Relaxed structures: FeCo3PtNi3

A uniaxial stress strained FeCo3PtNi3 along [001]. Positive strain is tensile. The atoms and the rest of the lattice relaxed, so that the only stress is the imposed one.

FeCo3PtNi3 (P4mm), -1% uniaxial strain along [001], spin-polarized, relaxed in PBE (VASP):
{"group": "P4mm", "cell": {"a": 3.622, "c": 7.095}, "sites": [["Co", "1b", 0.5, 0.5, 0.0046], ["Co", "2c", 0, 0.5, 0.2569], ["Fe", "1a", 0, 0, 0.4987], ["Ni", "1b", 0.5, 0.5, 0.5002], ["Ni", "2c", 0, 0.5, 0.7408], ["Pt", "1a", 0, 0, 0.001]]}

FeCo3PtNi3 (P4mm), +1% uniaxial strain along [001], spin-polarized, relaxed in PBE (VASP):
{"group": "P4mm", "cell": {"a": 3.596, "c": 7.238}, "sites": [["Co", "1b", 0.5, 0.5, 0.0039], ["Co", "2c", 0, 0.5, 0.2565], ["Fe", "1a", 0, 0, 0.4991], ["Ni", "1b", 0.5, 0.5, 0.5001], ["Ni", "2c", 0, 0.5, 0.7413], ["Pt", "1a", 0, 0, 0.0015]]}

FeCo3PtNi3 (P4mm), +2% uniaxial strain along [001], spin-polarized, relaxed in PBE (VASP):
{"group": "P4mm", "cell": {"a": 3.584, "c": 7.31}, "sites": [["Co", "1b", 0.5, 0.5, 0.0035], ["Co", "2c", 0, 0.5, 0.2563], ["Fe", "1a", 0, 0, 0.4993], ["Ni", "1b", 0.5, 0.5, 0.5], ["Ni", "2c", 0, 0.5, 0.7415], ["Pt", "1a", 0, 0, 0.0017]]}

FeCo3PtNi3 (P4mm), +2% uniaxial strain along [001], other dimensions held, spin-polarized, relaxed in PBE (VASP):
{"group": "P4mm", "cell": {"a": 3.609, "c": 7.31}, "sites": [["Co", "1b", 0.5, 0.5, 0.004], ["Co", "2c", 0, 0.5, 0.256], ["Fe", "1a", 0, 0, 0.4992], ["Ni", "1b", 0.5, 0.5, 0.5], ["Ni", "2c", 0, 0.5, 0.7416], ["Pt", "1a", 0, 0, 0.0016]]}
